Relaxed structures: HfZrGe2As2

In HfZrGe2As2, one As atom in 8 (5-fold site) was replaced by Si, P or Sb. All runs used one cell of 24 atoms, in which the atoms and the lattice relaxed.

HfZrGe2As2 (P4mm), relaxed in SCAN+rVV10 (VASP):
{"group": "P4mm", "cell": {"a": 3.646, "c": 8.252}, "sites": [["As", "1a", 0, 0, 0.3434], ["As", "1b", 0.5, 0.5, 0.1105], ["Ge", "2c", 0, 0.5, 0.7333], ["Hf", "1a", 0, 0, 0.0002], ["Zr", "1b", 0.5, 0.5, 0.4612]]}

HfZrGe2As2 (P4mm), relaxed in r2SCAN+rVV10+SOC (our DFT code):
{"group": "P4mm", "cell": {"a": 3.659, "c": 8.289}, "sites": [["As", "1a", 0, 0, 0.1107], ["As", "1b", 0.5, 0.5, 0.3458], ["Ge", "2c", 0, 0.5, 0.7319], ["Hf", "1b", 0.5, 0.5, 0.001], ["Zr", "1a", 0, 0, 0.4606]]}

HfZrGe2As2 (P4mm), relaxed in HSE06 (our DFT code):
{"group": "P4mm", "cell": {"a": 3.658, "c": 8.311}, "sites": [["As", "1a", 0, 0, 0.346], ["As", "1b", 0.5, 0.5, 0.1125], ["Ge", "2c", 0, 0.5, 0.7309], ["Hf", "1a", 0, 0, 0.0009], ["Zr", "1b", 0.5, 0.5, 0.4605]]}

Si substituting for As (5-fold site) in HfZrGe2As2 (P4mm), 1 in 8, relaxed in r2SCAN (our DFT code):
{"group": "I4mm", "cell": {"a": 7.321, "c": 16.69}, "sites": [["As", "2a", 0, 0, 0.8259], ["As", "4b", 0, 0.5, 0.3286], ["As", "8c", 0.2441, 0.2441, 0.4424], ["Ge", "8d", 0, 0.2489, 0.1337], ["Ge", "8d", 0, 0.2513, 0.6348], ["Hf", "2a", 0, 0, 0.5039], ["Hf", "2a", 0, 0, 0.9972], ["Hf", "4b", 0, 0.5, 0.4998], ["Si", "2a", 0, 0, 0.3322], ["Zr", "8c", 0.2482, 0.2482, 0.7692]]}

Si substituting for As (5-fold site) in HfZrGe2As2 (P4mm), 1 in 8, relaxed in PBEsol (our DFT code):
{"group": "I4mm", "cell": {"a": 7.263, "c": 16.515}, "sites": [["As", "2a", 0, 0, 0.8265], ["As", "4b", 0, 0.5, 0.3291], ["As", "8c", 0.2448, 0.2448, 0.4416], ["Ge", "8d", 0, 0.2491, 0.134], ["Ge", "8d", 0, 0.2511, 0.6348], ["Hf", "2a", 0, 0, 0.5037], ["Hf", "2a", 0, 0, 0.9981], ["Hf", "4b", 0, 0.5, 0.0004], ["Si", "2a", 0, 0, 0.3322], ["Zr", "8c", 0.2484, 0.2484, 0.7688]]}

Si substituting for As (5-fold site) in HfZrGe2As2 (P4mm), 1 in 8, relaxed in SCAN+rVV10 (VASP):
{"group": "I4mm", "cell": {"a": 7.265, "c": 16.568}, "sites": [["As", "2a", 0, 0, 0.8273], ["As", "4b", 0, 0.5, 0.3301], ["As", "8c", 0.2445, 0.2445, 0.4421], ["Ge", "8d", 0, 0.2491, 0.1331], ["Ge", "8d", 0, 0.2514, 0.634], ["Hf", "2a", 0, 0, 0.5041], ["Hf", "2a", 0, 0, 0.9979], ["Hf", "4b", 0, 0.5, 0.0003], ["Si", "2a", 0, 0, 0.3343], ["Zr", "8c", 0.2484, 0.2484, 0.7688]]}

Si substituting for As (5-fold site) in HfZrGe2As2 (P4mm), 1 in 8, relaxed in r2SCAN+rVV10+SOC (our DFT code):
{"group": "I4mm", "cell": {"a": 7.296, "c": 16.631}, "sites": [["As", "2a", 0, 0, 0.8262], ["As", "4b", 0, 0.5, 0.3287], ["As", "8c", 0.2443, 0.2443, 0.4424], ["Ge", "8d", 0, 0.2489, 0.1336], ["Ge", "8d", 0, 0.2512, 0.6347], ["Hf", "2a", 0, 0, 0.5039], ["Hf", "2a", 0, 0, 0.9973], ["Hf", "4b", 0, 0.5, 0.4999], ["Si", "2a", 0, 0, 0.3322], ["Zr", "8c", 0.2484, 0.2484, 0.7692]]}

Si substituting for As (5-fold site) in HfZrGe2As2 (P4mm), 1 in 8, relaxed in HSE06 (our DFT code):
{"group": "I4mm", "cell": {"a": 7.292, "c": 16.676}, "sites": [["As", "2a", 0, 0, 0.8258], ["As", "4b", 0, 0.5, 0.3292], ["As", "8c", 0.2437, 0.2437, 0.4412], ["Ge", "8d", 0, 0.249, 0.1341], ["Ge", "8d", 0, 0.2512, 0.6352], ["Hf", "2a", 0, 0, 0.5042], ["Hf", "2a", 0, 0, 0.9971], ["Hf", "4b", 0, 0.5, 0.5], ["Si", "2a", 0, 0, 0.3321], ["Zr", "8c", 0.248, 0.248, 0.7692]]}

P substituting for As (5-fold site) in HfZrGe2As2 (P4mm), 1 in 8, relaxed in r2SCAN (our DFT code):
{"group": "I4mm", "cell": {"a": 7.328, "c": 16.607}, "sites": [["As", "2a", 0, 0, 0.8271], ["As", "4b", 0, 0.5, 0.3274], ["As", "8c", 0.2492, 0.2492, 0.9445], ["Ge", "8d", 0, 0.2496, 0.6341], ["Ge", "8d", 0, 0.2501, 0.1342], ["Hf", "2a", 0, 0, 0.4967], ["Hf", "2a", 0, 0, 0.9998], ["Hf", "4b", 0, 0.5, 0.4996], ["P", "2a", 0, 0, 0.3252], ["Zr", "8c", 0.2467, 0.2467, 0.2705]]}

P substituting for As (5-fold site) in HfZrGe2As2 (P4mm), 1 in 8, relaxed in PBEsol (our DFT code):
{"group": "I4mm", "cell": {"a": 7.271, "c": 16.417}, "sites": [["As", "2a", 0, 0, 0.8272], ["As", "4b", 0, 0.5, 0.3278], ["As", "8c", 0.2493, 0.2493, 0.9437], ["Ge", "8d", 0, 0.2496, 0.6344], ["Ge", "8d", 0, 0.2501, 0.1343], ["Hf", "2a", 0, 0, 0.0001], ["Hf", "2a", 0, 0, 0.4973], ["Hf", "4b", 0, 0.5, 0.0001], ["P", "2a", 0, 0, 0.3257], ["Zr", "8c", 0.2466, 0.2466, 0.2701]]}

P substituting for As (5-fold site) in HfZrGe2As2 (P4mm), 1 in 8, relaxed in SCAN+rVV10 (VASP):
{"group": "I4mm", "cell": {"a": 7.277, "c": 16.47}, "sites": [["As", "2a", 0, 0, 0.8285], ["As", "4b", 0, 0.5, 0.3288], ["As", "8c", 0.2488, 0.2488, 0.9446], ["Ge", "8d", 0, 0.2495, 0.6334], ["Ge", "8d", 0, 0.2502, 0.1335], ["Hf", "2a", 0, 0, 0.0004], ["Hf", "2a", 0, 0, 0.4969], ["Hf", "4b", 0, 0.5, 0.0001], ["P", "2a", 0, 0, 0.3264], ["Zr", "8c", 0.2466, 0.2466, 0.2702]]}

P substituting for As (5-fold site) in HfZrGe2As2 (P4mm), 1 in 8, relaxed in r2SCAN+rVV10+SOC (our DFT code):
{"group": "I4mm", "cell": {"a": 7.303, "c": 16.545}, "sites": [["As", "2a", 0, 0, 0.8272], ["As", "4b", 0, 0.5, 0.3276], ["As", "8c", 0.2493, 0.2493, 0.9444], ["Ge", "8d", 0, 0.2496, 0.6341], ["Ge", "8d", 0, 0.2501, 0.1342], ["Hf", "2a", 0, 0, 0.4969], ["Hf", "2a", 0, 0, 0.9998], ["Hf", "4b", 0, 0.5, 0.4997], ["P", "2a", 0, 0, 0.3255], ["Zr", "8c", 0.2467, 0.2467, 0.2704]]}

P substituting for As (5-fold site) in HfZrGe2As2 (P4mm), 1 in 8, relaxed in HSE06 (our DFT code):
{"group": "I4mm", "cell": {"a": 7.299, "c": 16.588}, "sites": [["As", "2a", 0, 0, 0.8273], ["As", "4b", 0, 0.5, 0.3275], ["As", "8c", 0.2491, 0.2491, 0.9435], ["Ge", "8d", 0, 0.2496, 0.6346], ["Ge", "8d", 0, 0.2501, 0.1346], ["Hf", "2a", 0, 0, 0.4967], ["Hf", "2a", 0, 0, 0.9999], ["Hf", "4b", 0, 0.5, 0.4997], ["P", "2a", 0, 0, 0.3252], ["Zr", "8c", 0.2466, 0.2466, 0.2705]]}

Sb substituting for As (5-fold site) in HfZrGe2As2 (P4mm), 1 in 8, relaxed in r2SCAN (our DFT code):
{"group": "I4mm", "cell": {"a": 7.38, "c": 16.744}, "sites": [["As", "2a", 0, 0, 0.8266], ["As", "4b", 0, 0.5, 0.3261], ["As", "8c", 0.2478, 0.2478, 0.4453], ["Ge", "8d", 0, 0.2498, 0.1335], ["Ge", "8d", 0, 0.2514, 0.6341], ["Hf", "2a", 0, 0, 0.5056], ["Hf", "2a", 0, 0, 0.9985], ["Hf", "4b", 0, 0.5, 0.4991], ["Sb", "2a", 0, 0, 0.3318], ["Zr", "8c", 0.2436, 0.2436, 0.7679]]}

Sb substituting for As (5-fold site) in HfZrGe2As2 (P4mm), 1 in 8, relaxed in PBEsol (our DFT code):
{"group": "I4mm", "cell": {"a": 7.321, "c": 16.557}, "sites": [["As", "2a", 0, 0, 0.8278], ["As", "4b", 0, 0.5, 0.3269], ["As", "8c", 0.2482, 0.2482, 0.4442], ["Ge", "8d", 0, 0.2499, 0.134], ["Ge", "8d", 0, 0.2513, 0.6341], ["Hf", "2a", 0, 0, 0.5054], ["Hf", "2a", 0, 0, 0.9995], ["Hf", "4b", 0, 0.5, 0.4997], ["Sb", "2a", 0, 0, 0.3315], ["Zr", "8c", 0.2435, 0.2435, 0.7676]]}

Sb substituting for As (5-fold site) in HfZrGe2As2 (P4mm), 1 in 8, relaxed in SCAN+rVV10 (VASP):
{"group": "I4mm", "cell": {"a": 7.324, "c": 16.606}, "sites": [["As", "2a", 0, 0, 0.8284], ["As", "4b", 0, 0.5, 0.328], ["As", "8c", 0.2479, 0.2479, 0.445], ["Ge", "8d", 0, 0.2498, 0.133], ["Ge", "8d", 0, 0.2512, 0.6333], ["Hf", "2a", 0, 0, 0.5058], ["Hf", "2a", 0, 0, 0.9992], ["Hf", "4b", 0, 0.5, 0.4996], ["Sb", "2a", 0, 0, 0.3326], ["Zr", "8c", 0.2435, 0.2435, 0.7675]]}

Sb substituting for As (5-fold site) in HfZrGe2As2 (P4mm), 1 in 8, relaxed in r2SCAN+rVV10+SOC (our DFT code):
{"group": "I4mm", "cell": {"a": 7.354, "c": 16.683}, "sites": [["As", "2a", 0, 0, 0.8271], ["As", "4b", 0, 0.5, 0.3266], ["As", "8c", 0.2478, 0.2478, 0.445], ["Ge", "8d", 0, 0.2498, 0.1335], ["Ge", "8d", 0, 0.2515, 0.634], ["Hf", "2a", 0, 0, 0.5055], ["Hf", "2a", 0, 0, 0.9987], ["Hf", "4b", 0, 0.5, 0.4992], ["Sb", "2a", 0, 0, 0.3319], ["Zr", "8c", 0.2435, 0.2435, 0.7678]]}

Sb substituting for As (5-fold site) in HfZrGe2As2 (P4mm), 1 in 8, relaxed in HSE06 (our DFT code):
{"group": "I4mm", "cell": {"a": 7.352, "c": 16.719}, "sites": [["As", "2a", 0, 0, 0.8267], ["As", "4b", 0, 0.5, 0.3264], ["As", "8c", 0.2478, 0.2478, 0.4442], ["Ge", "8d", 0, 0.2498, 0.134], ["Ge", "8d", 0, 0.2513, 0.6345], ["Hf", "2a", 0, 0, 0.5053], ["Hf", "2a", 0, 0, 0.9985], ["Hf", "4b", 0, 0.5, 0.4992], ["Sb", "2a", 0, 0, 0.3316], ["Zr", "8c", 0.2436, 0.2436, 0.768]]}
